Relaxed structures: HfTaNb2N4

One point defect at a time was put into HfTaNb2N4: Ta-on-Nb antisite (site 1 of 2); Nb vacancy (site 2 of 2); Ta-on-Hf antisite. The perfect cell has 32 atoms. Its lattice was held, and the atoms relaxed.

HfTaNb2N4 (P3m1), relaxed in r2SCAN (VASP):
{"group": "P3m1", "cell": {"a": 2.998, "c": 11.136}, "sites": [["Hf", "1b", "1/3", "2/3", 0.3746], ["N", "1a", 0, 0, 0.2471], ["N", "1a", 0, 0, 0.5038], ["N", "1a", 0, 0, 0.7491], ["N", "1a", 0, 0, 0.9998], ["Nb", "1b", "1/3", "2/3", 0.8755], ["Nb", "1c", "2/3", "1/3", 0.1256], ["Ta", "1c", "2/3", "1/3", 0.6244]]}

A neutral Ta-on-Nb antisite (site 1 of 2) in HfTaNb2N4 (P3m1), 32-atom cell, relaxed in r2SCAN (VASP):
{"group": "P3m1", "cell": {"a": 5.996, "c": 11.136}, "sites": [["Hf", "1a", 0, 0, 0.3747], ["Hf", "3d", 0.5001, 0.0002, 0.3746], ["N", "1b", "1/3", "2/3", 0.0002], ["N", "1b", "1/3", "2/3", 0.2471], ["N", "1b", "1/3", "2/3", 0.5038], ["N", "1b", "1/3", "2/3", 0.7488], ["N", "3d", 0.3303, 0.1652, 0.9993], ["N", "3d", 0.3304, 0.1652, 0.7496], ["N", "3d", 0.3336, 0.1668, 0.247], ["N", "3d", 0.3337, 0.1668, 0.5039], ["Nb", "1c", "2/3", "1/3", 0.125], ["Nb", "3d", 0.0013, 0.5007, 0.8755], ["Nb", "3d", 0.1667, 0.3334, 0.1258], ["Ta", "1a", 0, 0, 0.8756], ["Ta", "1c", "2/3", "1/3", 0.6249], ["Ta", "3d", 0.1667, 0.3334, 0.6242]]}

A neutral Ta-on-Nb antisite (site 1 of 2) in HfTaNb2N4 (P3m1), 32-atom cell, relaxed in PBEsol (VASP):
{"group": "P3m1", "cell": {"a": 5.972, "c": 11.013}, "sites": [["Hf", "1a", 0, 0, 0.3745], ["Hf", "3d", 0.5001, 0.0001, 0.3744], ["N", "1b", "1/3", "2/3", 0.2464], ["N", "1b", "1/3", "2/3", 0.5041], ["N", "1b", "1/3", "2/3", 0.7495], ["N", "1b", "1/3", "2/3", 0.9999], ["N", "3d", 0.331, 0.1655, 0.9992], ["N", "3d", 0.331, 0.1655, 0.7501], ["N", "3d", 0.3336, 0.1668, 0.2462], ["N", "3d", 0.3337, 0.1668, 0.5043], ["Nb", "1c", "2/3", "1/3", 0.1246], ["Nb", "3d", 0.0011, 0.5006, 0.8756], ["Nb", "3d", 0.1667, 0.3334, 0.1254], ["Ta", "1a", 0, 0, 0.8757], ["Ta", "1c", "2/3", "1/3", 0.6254], ["Ta", "3d", 0.1667, 0.3335, 0.6246]]}

A neutral Nb vacancy (site 2 of 2) in HfTaNb2N4 (P3m1), 32-atom cell, relaxed in r2SCAN (VASP):
{"group": "P3m1", "cell": {"a": 5.996, "c": 11.136}, "sites": [["Hf", "1c", "2/3", "1/3", 0.3767], ["Hf", "3d", 0.168, 0.3361, 0.3673], ["N", "1a", 0, 0, 0.0046], ["N", "1a", 0, 0, 0.2444], ["N", "1a", 0, 0, 0.5014], ["N", "1a", 0, 0, 0.7512], ["N", "3d", 0.0027, 0.5013, 0.7495], ["N", "3d", 0.0029, 0.5014, 0.5024], ["N", "3d", 0.5056, 0.0113, 0.2482], ["N", "3d", 0.5071, 0.0143, 0.9983], ["Nb", "1c", "2/3", "1/3", 0.8746], ["Nb", "3d", 0.1677, 0.3354, 0.8813], ["Nb", "3d", 0.3468, 0.1734, 0.1279], ["Ta", "1b", "1/3", "2/3", 0.624], ["Ta", "3d", 0.3305, 0.1653, 0.6244]]}

A neutral Nb vacancy (site 2 of 2) in HfTaNb2N4 (P3m1), 32-atom cell, relaxed in PBEsol (VASP):
{"group": "P3m1", "cell": {"a": 5.972, "c": 11.013}, "sites": [["Hf", "1c", "2/3", "1/3", 0.3762], ["Hf", "3d", 0.168, 0.3359, 0.3676], ["N", "1a", 0, 0, 0.0037], ["N", "1a", 0, 0, 0.2437], ["N", "1a", 0, 0, 0.5021], ["N", "1a", 0, 0, 0.7521], ["N", "3d", 0.0028, 0.5014, 0.5033], ["N", "3d", 0.0031, 0.5016, 0.7502], ["N", "3d", 0.5052, 0.0104, 0.2472], ["N", "3d", 0.5065, 0.0131, 0.9977], ["Nb", "1c", "2/3", "1/3", 0.8741], ["Nb", "3d", 0.1677, 0.3354, 0.8813], ["Nb", "3d", 0.3451, 0.1725, 0.1273], ["Ta", "1b", "1/3", "2/3", 0.6245], ["Ta", "3d", 0.331, 0.1655, 0.6249]]}

A neutral Ta-on-Hf antisite in HfTaNb2N4 (P3m1), 32-atom cell, relaxed in r2SCAN (VASP):
{"group": "P3m1", "cell": {"a": 5.996, "c": 11.136}, "sites": [["Hf", "3d", 0.0016, 0.5008, 0.3746], ["N", "1b", "1/3", "2/3", 0.2466], ["N", "1b", "1/3", "2/3", 0.5043], ["N", "1b", "1/3", "2/3", 0.7493], ["N", "1b", "1/3", "2/3", 0.9996], ["N", "3d", 0.3303, 0.1652, 0.503], ["N", "3d", 0.3307, 0.1653, 0.248], ["N", "3d", 0.3339, 0.1669, 0], ["N", "3d", 0.3341, 0.1671, 0.749], ["Nb", "1a", 0, 0, 0.8756], ["Nb", "1c", "2/3", "1/3", 0.1255], ["Nb", "3d", 0.1664, 0.3329, 0.1252], ["Nb", "3d", 0.5001, 0.0002, 0.8756], ["Ta", "1a", 0, 0, 0.3742], ["Ta", "1c", "2/3", "1/3", 0.6243], ["Ta", "3d", 0.1664, 0.3328, 0.6249]]}

A neutral Ta-on-Hf antisite in HfTaNb2N4 (P3m1), 32-atom cell, relaxed in PBEsol (VASP):
{"group": "P3m1", "cell": {"a": 5.972, "c": 11.013}, "sites": [["Hf", "3d", 0.3345, 0.1673, 0.3745], ["N", "1c", "2/3", "1/3", 0.2459], ["N", "1c", "2/3", "1/3", 0.5047], ["N", "1c", "2/3", "1/3", 0.7499], ["N", "1c", "2/3", "1/3", 0.9995], ["N", "3d", 0.1662, 0.3324, 0.7496], ["N", "3d", 0.1663, 0.3327, 0.9998], ["N", "3d", 0.1684, 0.3368, 0.2474], ["N", "3d", 0.1686, 0.3371, 0.5031], ["Nb", "1a", 0, 0, 0.1253], ["Nb", "1b", "1/3", "2/3", 0.8757], ["Nb", "3d", 0.0004, 0.5002, 0.1248], ["Nb", "3d", 0.3332, 0.1666, 0.8757], ["Ta", "1a", 0, 0, 0.6245], ["Ta", "1b", "1/3", "2/3", 0.3741], ["Ta", "3d", 0.0004, 0.5002, 0.6253]]}
